Computed properties of TaV5Si2 (P-4m2)

TaV5Si2 was built from V3Si (Pm-3n) by replacing 16.7% of the V by Ta in an ordered pattern.

How was it computed?
The geometry is from r2SCAN (our DFT code, 500 eV cutoff) under symmetry constraints. Values from the machine-learned potential PET-OMat-S and MS1 (VASP) follow a separate relaxation.

Computing times, on virtual CPUs of a shared Intel Xeon server
Method | k-points | One run
r2SCAN (our DFT code) | 9×9×9 | 3.4 min on 1 CPU
MS1 (VASP) | 9×9×9 | not given
PET-OMat-S | n/a | under 1 s on 1 CPU
One run is the wall time to compute the 8-atom cell from scratch, at fixed geometry with those k-points, plus any analysis of its bands, orbitals and charges, which differs between methods.

MS1 is a meta-GGA “made simple”, with one fitted parameter. The density of states is a broadened average over interpolated bands, and can be 20% or more from the value at the Fermi level itself.

What does the calculation predict?
Formation energy (eV/atom): r2SCAN gives −0.440, PET-OMat-S gives −0.397, MS1 gives −0.357
Volume per atom (Å³): r2SCAN gives 13.47, PET-OMat-S gives 13.69, MS1 gives 13.52
Bulk modulus (GPa): r2SCAN gives 203, PET-OMat-S gives 176
Density of states within 0.4 eV of E_F (states/eV per atom): r2SCAN gives 1.13, MS1 gives 1.12
Shear modulus (GPa): r2SCAN gives 65, PET-OMat-S gives 82
Debye temperature from elasticity (K): r2SCAN gives 413, PET-OMat-S gives 460

It has no band gap in r2SCAN, and the states at the Fermi level are mainly V d.

What is known of its stability?
At 0 K, PBEsol in our DFT code finds no imaginary vibration at the zone centre. Its r2SCAN energy of mixing from V3Si and Ta3Si in the Pm-3n structure is +33 meV/atom.

Where are the atoms?
The crystal is tetragonal (P-4m2). Its primitive cell in POSCAR format:
TaV5Si2
1.0
4.7524 0 0
0 4.7619 0
0 0 4.7619
Si Ta V
2 1 5
Direct
0.9932 0 0
0.5068 0.5 0.5
0.25 0 0.5
0.75 0 0.5
0.4996 0.7435 0
0.4996 0.2565 0
0.0004 0.5 0.7565
0.0004 0.5 0.2435